Relaxed structures: RhPd2Cu9

In RhPd2Cu9, one Pd atom in 8 was replaced by Zn or Pt. All runs used one cell of 48 atoms, in which the atoms and the lattice relaxed.

RhPd2Cu9 (P4/mmm), relaxed in r2SCAN+D3(BJ)-ATM:
{"group": "P4/mmm", "cell": {"a": 3.646, "c": 11.014}, "sites": [["Cu", "1c", 0.5, 0.5, 0], ["Cu", "2e", 0, 0.5, 0.5], ["Cu", "2h", 0.5, 0.5, 0.3329], ["Cu", "4i", 0, 0.5, 0.1651], ["Pd", "2g", 0, 0, 0.3328], ["Rh", "1a", 0, 0, 0]]}

Zn substituting for Pd in RhPd2Cu9 (P4/mmm), 1 in 8, relaxed in r2SCAN:
{"group": "I4mm", "cell": {"a": 7.302, "c": 22.075}, "sites": [["Cu", "8c", 0.2477, 0.2477, 0.1663], ["Cu", "8c", 0.25, 0.25, 0.8334], ["Cu", "8c", 0.25, 0.25, 0.5003], ["Cu", "8d", 0, 0.2478, 0.2491], ["Cu", "8d", 0, 0.2482, 0.0833], ["Cu", "8d", 0, 0.2497, 0.5827], ["Cu", "8d", 0, 0.2498, 0.75], ["Cu", "8d", 0, 0.2502, 0.9176], ["Cu", "8d", 0, 0.2503, 0.4174], ["Pd", "2a", 0, 0, 0.3334], ["Pd", "2a", 0, 0, 0.6665], ["Pd", "2a", 0, 0, 0.8336], ["Pd", "4b", 0, 0.5, 0.1664], ["Pd", "4b", 0, 0.5, 0.3331], ["Rh", "2a", 0, 0, 0.0005], ["Rh", "2a", 0, 0, 0.5], ["Rh", "4b", 0, 0.5, 0.0005], ["Zn", "2a", 0, 0, 0.1659]]}

Zn substituting for Pd in RhPd2Cu9 (P4/mmm), 1 in 8, relaxed in PBEsol:
{"group": "I4mm", "cell": {"a": 7.272, "c": 21.954}, "sites": [["Cu", "8c", 0.248, 0.248, 0.1664], ["Cu", "8c", 0.25, 0.25, 0.8334], ["Cu", "8c", 0.25, 0.25, 0.0002], ["Cu", "8d", 0, 0.248, 0.2492], ["Cu", "8d", 0, 0.2483, 0.0833], ["Cu", "8d", 0, 0.2498, 0.5827], ["Cu", "8d", 0, 0.2498, 0.75], ["Cu", "8d", 0, 0.2502, 0.9175], ["Cu", "8d", 0, 0.2503, 0.4173], ["Pd", "2a", 0, 0, 0.3333], ["Pd", "2a", 0, 0, 0.6665], ["Pd", "2a", 0, 0, 0.8336], ["Pd", "4b", 0, 0.5, 0.1664], ["Pd", "4b", 0, 0.5, 0.3331], ["Rh", "2a", 0, 0, 0.0004], ["Rh", "2a", 0, 0, 0.4999], ["Rh", "4b", 0, 0.5, 0.0004], ["Zn", "2a", 0, 0, 0.166]]}

Pt substituting for Pd in RhPd2Cu9 (P4/mmm), 1 in 8, relaxed in r2SCAN:
{"group": "I4mm", "cell": {"a": 7.316, "c": 22.088}, "sites": [["Cu", "8c", 0.2498, 0.2498, 0.6664], ["Cu", "8c", 0.25, 0.25, 0.4999], ["Cu", "8c", 0.25, 0.25, 0.8337], ["Cu", "8d", 0, 0.2497, 0.5825], ["Cu", "8d", 0, 0.2498, 0.2501], ["Cu", "8d", 0, 0.2499, 0.75], ["Cu", "8d", 0, 0.25, 0.0824], ["Cu", "8d", 0, 0.2503, 0.9174], ["Cu", "8d", 0, 0.2504, 0.4176], ["Pd", "2a", 0, 0, 0.3341], ["Pd", "2a", 0, 0, 0.6664], ["Pd", "2a", 0, 0, 0.8337], ["Pd", "4b", 0, 0.5, 0.1664], ["Pd", "4b", 0, 0.5, 0.3335], ["Pt", "2a", 0, 0, 0.1663], ["Rh", "2a", 0, 0, 0.5], ["Rh", "2a", 0, 0, 0.9995], ["Rh", "4b", 0, 0.5, 0.0002]]}

Pt substituting for Pd in RhPd2Cu9 (P4/mmm), 1 in 8, relaxed in PBEsol:
{"group": "I4mm", "cell": {"a": 7.286, "c": 21.957}, "sites": [["Cu", "8c", 0.2498, 0.2498, 0.6665], ["Cu", "8c", 0.2499, 0.2499, 0.4999], ["Cu", "8c", 0.25, 0.25, 0.8336], ["Cu", "8d", 0, 0.2498, 0.5826], ["Cu", "8d", 0, 0.2499, 0.75], ["Cu", "8d", 0, 0.25, 0.2501], ["Cu", "8d", 0, 0.2501, 0.0825], ["Cu", "8d", 0, 0.2502, 0.9173], ["Cu", "8d", 0, 0.2503, 0.4174], ["Pd", "2a", 0, 0, 0.334], ["Pd", "2a", 0, 0, 0.6665], ["Pd", "2a", 0, 0, 0.8336], ["Pd", "4b", 0, 0.5, 0.1664], ["Pd", "4b", 0, 0.5, 0.3335], ["Pt", "2a", 0, 0, 0.1663], ["Rh", "2a", 0, 0, 0.5], ["Rh", "2a", 0, 0, 0.9996], ["Rh", "4b", 0, 0.5, 0.0001]]}

Pt substituting for Pd in RhPd2Cu9 (P4/mmm), 1 in 8, relaxed in r2SCAN+D3(BJ)-ATM:
{"group": "I4mm", "cell": {"a": 7.296, "c": 22.026}, "sites": [["Cu", "8c", 0.2498, 0.2498, 0.6664], ["Cu", "8c", 0.25, 0.25, 0.4999], ["Cu", "8c", 0.25, 0.25, 0.8336], ["Cu", "8d", 0, 0.2497, 0.5826], ["Cu", "8d", 0, 0.2499, 0.75], ["Cu", "8d", 0, 0.2499, 0.2501], ["Cu", "8d", 0, 0.2501, 0.0824], ["Cu", "8d", 0, 0.2502, 0.9173], ["Cu", "8d", 0, 0.2503, 0.4175], ["Pd", "2a", 0, 0, 0.3341], ["Pd", "2a", 0, 0, 0.6664], ["Pd", "2a", 0, 0, 0.8336], ["Pd", "4b", 0, 0.5, 0.1664], ["Pd", "4b", 0, 0.5, 0.3335], ["Pt", "2a", 0, 0, 0.1663], ["Rh", "2a", 0, 0, 0.5], ["Rh", "2a", 0, 0, 0.9995], ["Rh", "4b", 0, 0.5, 0.0002]]}
